Relaxed structures: LaInO3

The crystal structure of LaInO3 was changed from R-3c to Imma, Pnma or Pm-3m. The composition was held, and the atoms and the lattice relaxed within each structure's symmetry.

LaInO3 (Imma), unstable to distortion according to a learned potential, relaxed in PBEsol (VASP):
{"group": "Imma", "cell": {"a": 5.795, "b": 8.349, "c": 5.794}, "sites": [["In", "4b", 0, 0, 0.5], ["La", "4e", 0, 0.25, 0.0232], ["O", "4e", 0, 0.25, 0.6227], ["O", "8g", 0.25, 0.0729, 0.25]]}

LaInO3 (Pnma), relaxed in PBEsol (VASP):
{"group": "Pnma", "cell": {"a": 5.946, "b": 8.219, "c": 5.701}, "sites": [["In", "4b", 0, 0, 0.5], ["La", "4c", 0.0569, 0.25, 0.9825], ["O", "4c", 0.0484, 0.75, 0.6182], ["O", "8d", 0.1975, 0.5625, 0.1947]]}

LaInO3 (Pm-3m), unstable to distortion according to a learned potential, relaxed in PBEsol (VASP):
{"group": "Pm-3m", "cell": {"a": 4.124}, "sites": [["In", "1a", 0, 0, 0], ["La", "1b", 0.5, 0.5, 0.5], ["O", "3d", 0, 0, 0.5]]}
